Relaxed structures: MgO

Films of MgO with (11-20) faces were cut to different thicknesses. Each has the bulk's composition, and bare surfaces. The in-plane lattice was held at the bulk's, and all atoms relaxed.

MgO (P63mc), relaxed in PBEsol:
{"group": "P6_3mc", "cell": {"a": 3.255, "c": 10.416}, "sites": [["Mg", "2a", 0, 0, 0.4999], ["Mg", "2b", "1/3", "2/3", 0.2486], ["O", "2a", 0, 0, 0.3085], ["O", "2b", "1/3", "2/3", 0.0589]]}

MgO (P63mc), relaxed in r2SCAN:
{"group": "P6_3mc", "cell": {"a": 3.247, "c": 10.396}, "sites": [["Mg", "2a", 0, 0, 0.4999], ["Mg", "2b", "1/3", "2/3", 0.2485], ["O", "2a", 0, 0, 0.3086], ["O", "2b", "1/3", "2/3", 0.0589]]}

The (11-20) surface of MgO (P63mc), 4.9 Å film, relaxed in HSE06:
24
Lattice="10.3974 0 0 0 5.6229 0 0 0 16.2554" pbc="T T F"
O 9.744 0.831 6.539
O 7.13 2.677 6.539
O 1.932 2.946 6.539
O 4.545 4.792 6.539
Mg 7.868 0.943 6.637
Mg 0.082 2.573 6.62
Mg 5.281 3.05 6.62
Mg 2.669 4.68 6.637
O 1.966 0.107 8.128
Mg 5.178 0.129 8.128
Mg 2.611 1.981 8.128
O 4.565 2.009 8.128
Mg 7.81 3.642 8.128
O 9.764 3.614 8.128
O 7.165 5.516 8.128
Mg 10.376 5.494 8.128
Mg 7.868 0.943 9.619
Mg 0.082 2.573 9.635
Mg 5.281 3.05 9.635
Mg 2.669 4.68 9.619
O 9.744 0.831 9.716
O 7.13 2.677 9.716
O 1.932 2.946 9.716
O 4.545 4.792 9.716

The (11-20) surface of MgO (P63mc), 4.9 Å film, relaxed in PBEsol:
24
Lattice="10.4156 0 0 0 5.6384 0 0 0 16.2554" pbc="T T F"
O 9.765 0.822 6.526
O 7.147 2.683 6.528
O 1.939 2.955 6.528
O 4.557 4.817 6.526
Mg 7.879 0.937 6.631
Mg 0.08 2.576 6.614
Mg 5.288 3.062 6.614
Mg 2.671 4.701 6.631
O 1.967 0.117 8.128
Mg 5.185 0.131 8.128
Mg 2.614 1.997 8.128
O 4.575 2.018 8.128
Mg 7.822 3.642 8.128
O 9.782 3.62 8.128
O 7.175 5.521 8.128
Mg 10.392 5.507 8.128
Mg 7.879 0.937 9.625
Mg 0.08 2.576 9.641
Mg 5.288 3.062 9.641
Mg 2.671 4.701 9.625
O 9.765 0.822 9.729
O 7.147 2.683 9.728
O 1.939 2.955 9.728
O 4.557 4.817 9.729

The (11-20) surface of MgO (P63mc), 4.9 Å film, relaxed in r2SCAN:
24
Lattice="10.396 0 0 0 5.6236 0 0 0 16.2554" pbc="T T F"
O 9.745 0.827 6.537
O 7.131 2.674 6.538
O 1.933 2.95 6.538
O 4.547 4.797 6.537
Mg 7.864 0.933 6.629
Mg 0.078 2.576 6.613
Mg 5.276 3.047 6.613
Mg 2.666 4.691 6.629
O 1.967 0.111 8.128
Mg 5.179 0.13 8.128
Mg 2.61 1.986 8.128
O 4.566 2.011 8.128
Mg 7.808 3.637 8.128
O 9.764 3.612 8.128
O 7.165 5.513 8.128
Mg 10.377 5.493 8.128
Mg 7.864 0.933 9.627
Mg 0.078 2.576 9.642
Mg 5.276 3.047 9.642
Mg 2.666 4.691 9.627
O 9.745 0.827 9.718
O 7.131 2.674 9.717
O 1.933 2.95 9.717
O 4.547 4.797 9.718

The (11-20) surface of MgO (P63mc), 6.5 Å film, relaxed in HSE06:
32
Lattice="10.3974 0 0 0 5.6229 0 0 0 17.883" pbc="T T F"
O 9.745 0.87 6.549
O 7.133 2.703 6.534
O 1.934 2.92 6.534
O 4.546 4.753 6.549
Mg 0.081 2.606 6.634
Mg 5.279 3.017 6.634
Mg 7.876 0.981 6.673
Mg 2.677 4.642 6.673
O 1.976 0.066 8.139
Mg 5.188 0.091 8.098
Mg 2.611 1.939 8.08
O 4.571 1.968 8.116
Mg 7.809 3.684 8.08
O 9.77 3.655 8.116
Mg 10.387 5.532 8.098
O 7.174 5.557 8.139
O 7.174 2.745 9.744
O 1.976 2.878 9.744
O 9.77 0.844 9.767
Mg 7.809 0.873 9.803
Mg 10.387 2.72 9.785
Mg 5.188 2.903 9.785
Mg 2.611 4.75 9.803
O 4.571 4.779 9.767
Mg 5.279 0.206 11.249
Mg 2.677 1.83 11.21
Mg 7.876 3.793 11.21
Mg 0.081 5.417 11.249
O 1.934 0.109 11.349
O 4.546 1.941 11.334
O 9.745 3.682 11.334
O 7.133 5.514 11.349

The (11-20) surface of MgO (P63mc), 6.5 Å film, relaxed in PBEsol:
32
Lattice="10.4156 0 0 0 5.6384 0 0 0 17.883" pbc="T T F"
O 9.766 0.863 6.534
O 7.15 2.711 6.52
O 1.942 2.928 6.52
O 4.558 4.776 6.534
Mg 0.078 2.611 6.624
Mg 5.286 3.028 6.624
Mg 7.887 0.977 6.665
Mg 2.679 4.661 6.665
O 1.978 0.073 8.139
Mg 5.196 0.093 8.098
Mg 2.613 1.951 8.078
O 4.58 1.976 8.114
Mg 7.821 3.688 8.078
O 9.788 3.663 8.114
Mg 10.403 5.545 8.098
O 7.186 5.566 8.139
O 7.186 2.746 9.744
O 1.978 2.892 9.744
O 9.788 0.843 9.769
Mg 7.821 0.868 9.805
Mg 10.403 2.726 9.785
Mg 5.196 2.912 9.785
Mg 2.613 4.77 9.805
O 4.58 4.795 9.769
Mg 2.679 1.842 11.218
Mg 7.887 3.797 11.218
Mg 5.286 0.208 11.259
O 4.558 1.957 11.349
O 9.766 3.682 11.349
Mg 0.078 5.43 11.259
O 1.942 0.108 11.363
O 7.15 5.53 11.363

The (11-20) surface of MgO (P63mc), 6.5 Å film, relaxed in r2SCAN:
32
Lattice="10.396 0 0 0 5.6236 0 0 0 17.883" pbc="T T F"
O 9.746 0.867 6.546
O 7.134 2.701 6.533
O 1.936 2.923 6.533
O 4.548 4.757 6.546
Mg 0.077 2.609 6.626
Mg 5.275 3.014 6.626
Mg 7.872 0.972 6.664
Mg 2.674 4.652 6.664
O 1.976 0.069 8.14
Mg 5.188 0.092 8.1
Mg 2.61 1.943 8.081
O 4.572 1.969 8.117
Mg 7.808 3.681 8.081
O 9.77 3.654 8.117
Mg 10.386 5.532 8.1
O 7.174 5.555 8.14
O 7.174 2.743 9.743
O 1.976 2.881 9.743
O 9.77 0.842 9.766
Mg 7.808 0.869 9.802
Mg 10.386 2.72 9.783
Mg 5.188 2.904 9.783
Mg 2.61 4.754 9.802
O 4.572 4.781 9.766
Mg 2.674 1.84 11.219
Mg 7.872 3.784 11.219
O 1.936 0.111 11.35
Mg 5.275 0.202 11.257
O 4.548 1.945 11.337
O 9.746 3.678 11.337
Mg 0.077 5.421 11.257
O 7.134 5.513 11.35

The (11-20) surface of MgO (P63mc), 8.1 Å film, relaxed in HSE06:
40
Lattice="10.3974 0 0 0 5.6229 0 0 0 19.5107" pbc="T T F"
O 9.746 0.882 6.544
O 7.138 2.711 6.545
O 1.939 2.912 6.545
O 4.548 4.741 6.544
Mg 0.082 2.616 6.635
Mg 5.281 3.006 6.635
Mg 7.877 0.988 6.66
Mg 2.678 4.635 6.66
O 1.975 0.058 8.127
Mg 5.188 0.072 8.102
Mg 2.611 1.928 8.099
O 4.574 1.947 8.114
Mg 7.81 3.694 8.099
O 9.772 3.676 8.114
O 7.174 5.565 8.127
Mg 10.387 5.551 8.102
Mg 7.806 0.885 9.755
O 9.778 0.864 9.755
O 7.187 2.772 9.755
Mg 10.391 2.75 9.755
O 1.988 2.851 9.755
Mg 5.192 2.873 9.755
Mg 2.607 4.738 9.755
O 4.58 4.759 9.755
O 1.975 0.058 11.384
Mg 5.188 0.072 11.409
Mg 2.611 1.928 11.412
O 4.574 1.947 11.396
Mg 7.81 3.694 11.412
O 9.772 3.676 11.396
O 7.174 5.565 11.384
Mg 10.387 5.551 11.409
Mg 7.877 0.988 12.85
Mg 0.082 2.616 12.876
Mg 5.281 3.006 12.876
Mg 2.678 4.635 12.85
O 9.746 0.882 12.967
O 7.138 2.711 12.966
O 1.939 2.912 12.966
O 4.548 4.741 12.967

The (11-20) surface of MgO (P63mc), 8.1 Å film, relaxed in PBEsol:
40
Lattice="10.4156 0 0 0 5.6384 0 0 0 19.5107" pbc="T T F"
O 9.767 0.875 6.526
O 7.155 2.721 6.528
O 1.947 2.918 6.528
O 4.559 4.764 6.526
Mg 7.889 0.985 6.65
Mg 0.079 2.622 6.624
Mg 5.287 3.017 6.624
Mg 2.681 4.654 6.65
O 1.978 0.063 8.124
Mg 5.196 0.073 8.098
Mg 2.614 1.939 8.095
O 4.583 1.954 8.111
Mg 7.822 3.699 8.095
O 9.79 3.685 8.111
O 7.185 5.575 8.124
Mg 10.404 5.566 8.098
Mg 7.818 0.885 9.755
O 9.796 0.864 9.755
O 7.2 2.776 9.755
Mg 10.409 2.755 9.755
O 1.992 2.862 9.755
Mg 5.201 2.883 9.755
Mg 2.611 4.754 9.755
O 4.589 4.775 9.755
O 1.978 0.063 11.387
Mg 5.196 0.073 11.413
Mg 2.614 1.939 11.416
O 4.583 1.954 11.4
Mg 7.822 3.699 11.416
O 9.79 3.685 11.4
O 7.185 5.575 11.387
Mg 10.404 5.566 11.413
Mg 7.889 0.985 12.861
Mg 0.079 2.622 12.887
Mg 5.287 3.017 12.887
Mg 2.681 4.654 12.861
O 9.767 0.875 12.985
O 7.155 2.721 12.982
O 1.947 2.918 12.982
O 4.559 4.764 12.985

The (11-20) surface of MgO (P63mc), 8.1 Å film, relaxed in r2SCAN:
40
Lattice="10.396 0 0 0 5.6236 0 0 0 19.5107" pbc="T T F"
O 9.747 0.878 6.541
O 7.138 2.71 6.543
O 1.94 2.913 6.543
O 4.549 4.745 6.541
Mg 0.078 2.62 6.627
Mg 5.276 3.003 6.627
Mg 7.873 0.979 6.651
Mg 2.675 4.645 6.651
O 1.975 0.06 8.128
Mg 5.188 0.072 8.103
Mg 2.61 1.931 8.099
O 4.574 1.948 8.115
Mg 7.808 3.692 8.099
O 9.772 3.676 8.115
O 7.173 5.564 8.128
Mg 10.386 5.552 8.103
Mg 7.806 0.884 9.755
O 9.779 0.863 9.755
Mg 10.39 2.75 9.755
O 7.187 2.771 9.755
O 1.989 2.853 9.755
Mg 5.192 2.874 9.755
Mg 2.608 4.739 9.755
O 4.581 4.761 9.755
O 1.975 0.06 11.383
Mg 5.188 0.072 11.408
Mg 2.61 1.931 11.411
O 4.574 1.948 11.396
Mg 7.808 3.692 11.411
O 9.772 3.676 11.396
O 7.173 5.564 11.383
Mg 10.386 5.552 11.408
Mg 7.873 0.979 12.86
Mg 0.078 2.62 12.883
Mg 5.276 3.003 12.883
Mg 2.675 4.645 12.86
O 9.747 0.878 12.969
O 7.138 2.71 12.967
O 1.94 2.913 12.967
O 4.549 4.745 12.969
